Relaxed structures: MoPt3S8

In MoPt3S8, every Mo atom was replaced by Nb, Sn, W or Re. Each began in the structure of MoPt3S8, and the atoms and the lattice relaxed within its symmetry.

NbPt3S8 (C2/m), unstable to distortion according to a learned potential, relaxed in rev-vdW-DF2 (VASP):
{"group": "C2/m", "cell": {"a": 22.004, "b": 3.541, "c": 6.126, "beta": 106.08}, "sites": [["Nb", "2a", 0, 0, 0], ["Pt", "2d", 0, 0.5, 0.5], ["Pt", "4i", 0.2498, 0, 0.2498], ["S", "4i", 0.0634, 0, 0.4008], ["S", "4i", 0.0665, 0.5, 0.8932], ["S", "4i", 0.1906, 0.5, 0.3576], ["S", "4i", 0.1914, 0, 0.8578]]}

SnPt3S8 (C2/m), relaxed in r2SCAN+rVV10 (VASP):
{"group": "C2/m", "cell": {"a": 22.465, "b": 3.578, "c": 6.189, "beta": 105.81}, "sites": [["Pt", "2d", 0, 0.5, 0.5], ["Pt", "4i", 0.2496, 0, 0.2496], ["S", "4i", 0.0605, 0, 0.7081], ["S", "4i", 0.0651, 0.5, 0.2509], ["S", "4i", 0.1933, 0.5, 0.0264], ["S", "4i", 0.1942, 0, 0.5293], ["Sn", "2a", 0, 0, 0]]}

SnPt3S8 (C2/m), relaxed in rev-vdW-DF2 (VASP):
{"group": "C2/m", "cell": {"a": 21.716, "b": 3.608, "c": 6.244, "beta": 106.49}, "sites": [["Pt", "2d", 0, 0.5, 0.5], ["Pt", "4i", 0.2494, 0, 0.2493], ["S", "4i", 0.0629, 0, 0.7095], ["S", "4i", 0.0679, 0.5, 0.2549], ["S", "4i", 0.1912, 0.5, 0.0241], ["S", "4i", 0.1925, 0, 0.5279], ["Sn", "2a", 0, 0, 0]]}

WPt3S8 (C2/m), unstable to distortion according to a learned potential, relaxed in r2SCAN+rVV10 (VASP):
{"group": "C2/m", "cell": {"a": 22.016, "b": 3.486, "c": 6.174, "beta": 105.5}, "sites": [["Pt", "2d", 0, 0.5, 0.5], ["Pt", "4i", 0.2499, 0, 0.2499], ["S", "4i", 0.0602, 0, 0.7313], ["S", "4i", 0.0625, 0.5, 0.2316], ["S", "4i", 0.1912, 0.5, 0.025], ["S", "4i", 0.1916, 0, 0.5254], ["W", "2a", 0, 0, 0]]}

WPt3S8 (C2/m), unstable to distortion according to a learned potential, relaxed in rev-vdW-DF2 (VASP):
{"group": "C2/m", "cell": {"a": 21.477, "b": 3.498, "c": 6.217, "beta": 105.96}, "sites": [["Pt", "2d", 0, 0.5, 0.5], ["Pt", "4i", 0.2499, 0, 0.2498], ["S", "4i", 0.0621, 0, 0.7338], ["S", "4i", 0.0645, 0.5, 0.2328], ["S", "4i", 0.1894, 0.5, 0.0229], ["S", "4i", 0.1899, 0, 0.5237], ["W", "2a", 0, 0, 0]]}

RePt3S8 (C2/m), unstable to distortion according to a learned potential, relaxed in r2SCAN+rVV10 (VASP):
{"group": "C2/m", "cell": {"a": 21.488, "b": 3.457, "c": 6.212, "beta": 105.56}, "sites": [["Pt", "2d", 0, 0.5, 0.5], ["Pt", "4i", 0.25, 0, 0.2499], ["Re", "2a", 0, 0, 0], ["S", "4i", 0.0605, 0, 0.7306], ["S", "4i", 0.0625, 0.5, 0.2293], ["S", "4i", 0.1897, 0.5, 0.0236], ["S", "4i", 0.1901, 0, 0.5237]]}

RePt3S8 (C2/m), unstable to distortion according to a learned potential, relaxed in rev-vdW-DF2 (VASP):
{"group": "C2/m", "cell": {"a": 20.885, "b": 3.476, "c": 6.256, "beta": 106.16}, "sites": [["Pt", "2d", 0, 0.5, 0.5], ["Pt", "4i", 0.2499, 0, 0.2498], ["Re", "2a", 0, 0, 0], ["S", "4i", 0.0625, 0, 0.734], ["S", "4i", 0.0647, 0.5, 0.2307], ["S", "4i", 0.1876, 0.5, 0.0212], ["S", "4i", 0.1882, 0, 0.522]]}
